Relaxed structures: Hf6SnBi2

A uniaxial stress strained Hf6SnBi2 along [0001]. Positive strain is tensile. Indices refer to the conventional cell of the ordered crystal (P-62m). The atoms and the rest of the lattice relaxed, so that the only stress is the imposed one.

Hf6SnBi2 (P-62m), -3% uniaxial strain along [0001], relaxed in r2SCAN:
{"group": "P-62m", "cell": {"a": 7.723, "c": 3.923}, "sites": [["Bi", "2d", "1/3", "2/3", 0.5], ["Hf", "3f", 0, 0.3973, 0], ["Hf", "3g", 0, 0.7461, 0.5], ["Sn", "1a", 0, 0, 0]]}

Hf6SnBi2 (P-62m), -3% uniaxial strain along [0001], relaxed in PBEsol:
{"group": "P-62m", "cell": {"a": 7.691, "c": 3.878}, "sites": [["Bi", "2d", "1/3", "2/3", 0.5], ["Hf", "3f", 0, 0.3968, 0], ["Hf", "3g", 0, 0.7445, 0.5], ["Sn", "1a", 0, 0, 0]]}

Hf6SnBi2 (P-62m), -1.5% uniaxial strain along [0001], relaxed in r2SCAN:
{"group": "P-62m", "cell": {"a": 7.686, "c": 3.984}, "sites": [["Bi", "2d", "1/3", "2/3", 0.5], ["Hf", "3f", 0, 0.3981, 0], ["Hf", "3g", 0, 0.7482, 0.5], ["Sn", "1a", 0, 0, 0]]}

Hf6SnBi2 (P-62m), -1.5% uniaxial strain along [0001], relaxed in PBEsol:
{"group": "P-62m", "cell": {"a": 7.647, "c": 3.938}, "sites": [["Bi", "2d", "1/3", "2/3", 0.5], ["Hf", "3f", 0, 0.3981, 0], ["Hf", "3g", 0, 0.7469, 0.5], ["Sn", "1a", 0, 0, 0]]}

Hf6SnBi2 (P-62m), +1.5% uniaxial strain along [0001], relaxed in r2SCAN:
{"group": "P-62m", "cell": {"a": 7.62, "c": 4.105}, "sites": [["Bi", "2d", "1/3", "2/3", 0.5], ["Hf", "3f", 0, 0.3994, 0], ["Hf", "3g", 0, 0.7523, 0.5], ["Sn", "1a", 0, 0, 0]]}

Hf6SnBi2 (P-62m), +1.5% uniaxial strain along [0001], relaxed in PBEsol:
{"group": "P-62m", "cell": {"a": 7.577, "c": 4.058}, "sites": [["Bi", "2d", "1/3", "2/3", 0.5], ["Hf", "3f", 0, 0.3996, 0], ["Hf", "3g", 0, 0.7511, 0.5], ["Sn", "1a", 0, 0, 0]]}

Hf6SnBi2 (P-62m), +3% uniaxial strain along [0001], relaxed in r2SCAN:
{"group": "P-62m", "cell": {"a": 7.589, "c": 4.166}, "sites": [["Bi", "2d", "1/3", "2/3", 0.5], ["Hf", "3f", 0, 0.4001, 0], ["Hf", "3g", 0, 0.7542, 0.5], ["Sn", "1a", 0, 0, 0]]}

Hf6SnBi2 (P-62m), +3% uniaxial strain along [0001], relaxed in PBEsol:
{"group": "P-62m", "cell": {"a": 7.545, "c": 4.118}, "sites": [["Bi", "2d", "1/3", "2/3", 0.5], ["Hf", "3f", 0, 0.4005, 0], ["Hf", "3g", 0, 0.7531, 0.5], ["Sn", "1a", 0, 0, 0]]}

Hf6SnBi2 (P-62m), +3% uniaxial strain along [0001], other dimensions held, relaxed in r2SCAN:
{"group": "P-62m", "cell": {"a": 7.652, "c": 4.166}, "sites": [["Bi", "2d", "1/3", "2/3", 0.5], ["Hf", "3f", 0, 0.3989, 0], ["Hf", "3g", 0, 0.7538, 0.5], ["Sn", "1a", 0, 0, 0]]}

Hf6SnBi2 (P-62m), +3% uniaxial strain along [0001], other dimensions held, relaxed in PBEsol:
{"group": "P-62m", "cell": {"a": 7.611, "c": 4.118}, "sites": [["Bi", "2d", "1/3", "2/3", 0.5], ["Hf", "3f", 0, 0.3992, 0], ["Hf", "3g", 0, 0.7527, 0.5], ["Sn", "1a", 0, 0, 0]]}
